Relaxed structures: Ba2PdO3

Films of Ba2PdO3 with (100) faces were cut to different thicknesses. Each has the bulk's composition, and bare surfaces. The in-plane lattice was held at the bulk's, and all atoms relaxed.

The (100) surface of Ba2PdO3 (Immm), 3.9 Å film, relaxed in PBE:
12
Lattice="13.3697 0 0 0 4.1341 0 0 0 14.9371" pbc="T T F"
Ba 2.409 2.067 6.138
Ba 10.961 2.067 6.138
O 0 2.067 6.835
Pd 0 0 7.302
O 2.079 0 7.421
O 11.291 0 7.421
O 4.606 2.067 7.516
O 8.764 2.067 7.516
Pd 6.685 2.067 7.635
O 6.685 0 8.102
Ba 4.276 0 8.799
Ba 9.093 0 8.799

The (100) surface of Ba2PdO3 (Immm), 3.9 Å film, relaxed in r2SCAN:
12
Lattice="13.3086 0 0 0 4.1027 0 0 0 14.9371" pbc="T T F"
Ba 2.388 2.051 6.149
Ba 10.921 2.051 6.149
O 0 2.051 6.903
Pd 0 0 7.33
O 2.062 0 7.446
O 11.247 0 7.446
O 4.593 2.051 7.492
O 8.716 2.051 7.492
Pd 6.654 2.051 7.607
O 6.654 0 8.034
Ba 4.267 0 8.788
Ba 9.042 0 8.788

The (100) surface of Ba2PdO3 (Immm), 5.8 Å film, relaxed in PBE:
18
Lattice="13.3697 0 0 0 4.1341 0 0 0 16.8742" pbc="T T F"
Pd 6.685 2.067 6.449
Ba 2.27 2.067 6.618
O 4.567 2.067 6.626
O 8.802 2.067 6.626
Ba 11.099 2.067 6.618
O 6.685 0 6.676
Pd 0 0 8.437
O 2.104 0 8.437
Ba 4.893 0 8.437
Ba 8.476 0 8.437
O 11.266 0 8.437
O 0 2.067 8.437
O 6.685 0 10.198
O 4.567 2.067 10.248
O 8.802 2.067 10.248
Ba 2.27 2.067 10.257
Ba 11.099 2.067 10.257
Pd 6.685 2.067 10.425

The (100) surface of Ba2PdO3 (Immm), 5.8 Å film, relaxed in r2SCAN:
18
Lattice="13.3086 0 0 0 4.1027 0 0 0 16.8742" pbc="T T F"
Pd 6.654 2.051 6.48
O 6.654 0 6.646
Ba 2.266 2.051 6.627
O 4.556 2.051 6.646
O 8.752 2.051 6.646
Ba 11.043 2.051 6.627
Pd 0 0 8.437
O 2.087 0 8.437
Ba 4.879 0 8.437
Ba 8.429 0 8.437
O 11.222 0 8.437
O 0 2.051 8.437
O 6.654 0 10.228
Ba 2.266 2.051 10.247
O 4.556 2.051 10.228
O 8.752 2.051 10.228
Ba 11.043 2.051 10.247
Pd 6.654 2.051 10.394

The (100) surface of Ba2PdO3 (Immm), 7.7 Å film, relaxed in PBE:
24
Lattice="13.3697 0 0 0 4.1341 0 0 0 18.8113" pbc="T T F"
Ba 2.318 2.067 6.401
Ba 11.052 2.067 6.401
Pd 6.685 2.067 6.883
O 4.611 2.067 7.038
O 8.759 2.067 7.038
O 6.685 0 7.154
Pd 0 0 7.766
O 2.084 0 7.838
O 11.286 0 7.838
O 0 2.067 8.029
Ba 4.77 0 8.652
Ba 8.6 0 8.652
Ba 1.915 2.067 10.159
Ba 11.454 2.067 10.159
O 6.685 0 10.783
O 4.601 2.067 10.974
Pd 6.685 2.067 11.045
O 8.768 2.067 10.974
O 0 2.067 11.657
O 2.074 0 11.773
O 11.296 0 11.773
Pd 0 0 11.928
Ba 4.367 0 12.411
Ba 9.003 0 12.411

The (100) surface of Ba2PdO3 (Immm), 7.7 Å film, relaxed in r2SCAN:
24
Lattice="13.3086 0 0 0 4.1027 0 0 0 18.8113" pbc="T T F"
Ba 2.33 2.051 6.404
Ba 10.979 2.051 6.404
Pd 6.654 2.051 6.965
O 4.592 2.051 7.095
O 8.716 2.051 7.095
O 6.654 0 7.206
Pd 0 0 7.777
O 2.059 0 7.849
O 11.249 0 7.849
O 0 2.051 7.98
Ba 4.747 0 8.709
Ba 8.562 0 8.709
Ba 1.907 2.051 10.103
Ba 11.401 2.051 10.103
O 6.654 0 10.831
O 4.595 2.051 10.962
Pd 6.654 2.051 11.034
O 8.713 2.051 10.962
O 0 2.051 11.606
O 2.062 0 11.716
O 11.247 0 11.716
Pd 0 0 11.847
Ba 4.324 0 12.407
Ba 8.984 0 12.407

The (100) surface of Ba2PdO3 (Immm), 9.7 Å film, relaxed in PBE:
30
Lattice="13.3697 0 0 0 4.1341 0 0 0 20.7485" pbc="T T F"
Pd 6.685 2.067 6.528
Ba 2.265 2.067 6.597
Ba 11.105 2.067 6.597
O 4.584 2.067 6.678
O 8.785 2.067 6.678
O 6.685 0 6.782
Pd 0 0 8.162
O 2.086 0 8.203
O 11.284 0 8.203
Ba 4.827 0 8.431
Ba 8.543 0 8.431
O 0 2.067 8.446
O 6.685 0 10.374
Ba 1.963 2.067 10.374
O 4.558 2.067 10.374
Pd 6.685 2.067 10.374
O 8.812 2.067 10.374
Ba 11.407 2.067 10.374
Ba 4.827 0 12.317
Ba 8.543 0 12.317
O 0 2.067 12.302
O 2.086 0 12.546
O 11.284 0 12.546
Pd 0 0 12.587
O 6.685 0 13.966
O 4.584 2.067 14.07
O 8.785 2.067 14.07
Ba 2.265 2.067 14.152
Pd 6.685 2.067 14.22
Ba 11.105 2.067 14.152

The (100) surface of Ba2PdO3 (Immm), 9.7 Å film, relaxed in r2SCAN:
30
Lattice="13.3086 0 0 0 4.1027 0 0 0 20.7485" pbc="T T F"
Ba 2.252 2.051 6.628
Pd 6.654 2.051 6.572
Ba 11.057 2.051 6.628
O 4.566 2.051 6.71
O 8.742 2.051 6.71
O 6.654 0 6.769
Pd 0 0 8.204
O 2.068 0 8.246
O 11.24 0 8.246
Ba 4.808 0 8.442
Ba 8.501 0 8.442
O 0 2.051 8.437
O 6.654 0 10.374
Ba 1.958 2.051 10.374
O 4.558 2.051 10.374
Pd 6.654 2.051 10.374
O 8.75 2.051 10.374
Ba 11.35 2.051 10.374
Ba 4.808 0 12.307
Ba 8.501 0 12.307
O 0 2.051 12.311
Pd 0 0 12.544
O 2.068 0 12.503
O 11.24 0 12.503
O 6.654 0 13.98
O 4.566 2.051 14.039
O 8.742 2.051 14.039
Ba 2.252 2.051 14.12
Ba 11.057 2.051 14.12
Pd 6.654 2.051 14.177
